Relaxed structures: Ge

The crystal structure of Ge was changed from P43212 to β-tin, R-3 or P63/mmc. The composition was held, and the atoms and the lattice relaxed within each structure's symmetry.

Ge (P43212), relaxed in r2SCAN+rVV10 (VASP):
{"group": "P4_32_12", "cell": {"a": 5.932, "c": 7.009}, "sites": [["Ge", "4a", 0.0861, 0.0861, 0], ["Ge", "8b", 0.128, 0.6709, 0.9988]]}

Ge (I41/amd), unstable to distortion according to a learned potential, relaxed in PBE (GPAW):
{"group": "I4_1/amd", "origin": 2, "cell": {"a": 5.209, "c": 2.839}, "sites": [["Ge", "4a", 0, 0.25, 0.875]]}

Ge (R-3), relaxed in PBE (GPAW):
{"group": "R-3", "cell": {"a": 10.021, "c": 5.969}, "sites": [["Ge", "6c", 0, 0, 0.2853], ["Ge", "18f", 0.0375, 0.2672, 0.2395]]}
